Hexagonal HfNi6Ge4Si2 from first principles

The starting structure is that of NbFe6Ge6 (P6/mmm), with Fe replaced by Ni, the Ge on one of its sites replaced by Si, and Nb replaced by Hf.

VASP relaxed the atoms and the lattice in PBE, with PBE PAW potentials (Si, Ni_pv, Ge_d, Hf_pv), a 520 eV cutoff, Gaussian smearing of 0.1 eV and 6×6×4 k-points along the computed cell's own vectors. The spins are collinear and spin–orbit coupling is left out, so no moment has an orbital part. An atom's moment is the part within a sphere round it, so the atoms' moments needn't add up to the cell's.

Computing times, on virtual CPUs of a shared Intel Xeon server
Method | k-points | Work | Runs | Total CPU time
PBE (VASP) | 6×6×4 | 1 cell of 13 atoms, relaxed | 5 | 3.7 h
A total includes any relaxation, mostly from another method's geometry, and further runs for band edges, spin states, other properties or references, whose cells and meshes can differ.

The PBE formation energy is against the pure elements, each relaxed by the same method, and has no fitted corrections. In a test on known compounds, such values lay typically 0.05 eV per atom from measured enthalpies, and over 0.18 in one case of ten. It doesn't show whether the crystal is stable against other compounds.

The crystal is hexagonal (P6/mmm). Its 13-atom cell in fractional coordinates:
a, b, c = 5.048, 5.048, 7.722 Å; α, β, γ = 90°, 90°, 120°
Si 0.3333 0.6667 0
Si 0.6667 0.3333 0
Ni 0 0.5 0.7613
Ni 0.5 0 0.2387
Ni 0.5 0.5 0.2387
Ni 0 0.5 0.2387
Ni 0.5 0 0.7613
Ni 0.5 0.5 0.7613
Ge 0 0 0.6602
Ge 0.3333 0.6667 0.5
Ge 0.6667 0.3333 0.5
Ge 0 0 0.3398
Hf 0 0 0

Spin moments in μB, in the same order of atoms:
PBE: 0.00 0.00 0.00 0.00 0.00 0.00 0.00 0.00 0.00 0.00 0.00 0.00 0.00

Net spin moment of the 13-atom cell: PBE gives 0.00 μB
Formation energy: PBE gives −0.437 eV/atom
Volume: PBE gives 13.11 Å³ per atom

In PBE the state given has no atom with a moment of 0.1 μB or more, and no gap or one of under 0.1 eV. Its spins started with sizes of 1.5 μB on Ni. The crystal was first relaxed from a start with parallel spins, and two other patterns of signs were then tried at that geometry. Both ended with much the same moments as the first. An order that wasn't tried may lie lower. The relaxation kept the symmetry of the atoms and their starting spins. Any distortions of under 0.02 Å were then averaged out.